Crystal record: Sc4SiGeO10 (I-4m2)

Sc4SiGeO10 was built from Sc2SiO5 (I41/amd) by replacing 50% of the Si by Ge in an ordered pattern.

Method
Structure relaxed by r2SCAN in the program VASP. Also run on that structure: the hybrid HSE06 (VASP). Relaxed separately: PBEsol (Quantum ESPRESSO).

Computing times, on virtual CPUs of a shared Intel Xeon server
Method | k-points | One run
r2SCAN (VASP) | 5×5×5 | not given
PBEsol (Quantum ESPRESSO) | 5×5×5 | 3.4 min on 4 CPUs
mBJ (VASP) | 5×5×5 | not given
MGGAC (VASP) | 5×5×5 | not given
r2SCANh (VASP) | 3×3×3 | not given
HSE06 (VASP) | 3×3×3 | not given
One run is the wall time to compute the 16-atom cell from scratch, at fixed geometry with those k-points, plus any analysis of its bands, orbitals and charges, which differs between methods.

Structure
The crystal is tetragonal (I-4m2). Its primitive cell in POSCAR format:
Sc4SiGeO10
1.0
-5.6706 0 0
0 5.6706 0
2.8353 -2.8353 -6.4019
O Ge Si Sc
10 1 1 4
Direct
0.25 0.75 0.5
0.5 0.5 0
0.0725 0.8124 0.145
0.682 0.4281 0.3641
0.5719 0.318 0.6359
0.1876 0.9275 0.855
0.0725 0.3326 0.145
0.682 0.936 0.3641
0.064 0.318 0.6359
0.6674 0.9275 0.855
0 0 0
0.75 0.25 0.5
0.3731 0.1252 0.7463
0.8748 0.6269 0.2537
0.3731 0.6211 0.7463
0.3789 0.6269 0.2537

Properties
Property | Method and value
Band gap (eV) | r2SCAN gives 3.29, HSE06 gives 4.58, PBEsol gives 2.70
Formation energy (eV/atom) | r2SCAN gives −3.310, PBEsol gives −3.109
Volume per atom (Å³) | r2SCAN gives 12.87, PBEsol gives 12.72
Bulk modulus (GPa) | r2SCAN gives 170, PBEsol gives 166
Harmonic-mean electron mass (m_e) | r2SCAN gives 0.729, PBEsol gives 0.687
Harmonic-mean hole mass (m_e) | r2SCAN gives 1.99, PBEsol gives 1.95

In r2SCAN the gap is indirect; the valence edge is mainly O p; the conduction edge is mainly Sc d.

Stability
At 0 K, PBEsol finds no imaginary vibration at the zone centre. Its r2SCAN energy of mixing from Sc2SiO5 and Sc2GeO5 in the I41/amd structure is +3 meV/atom.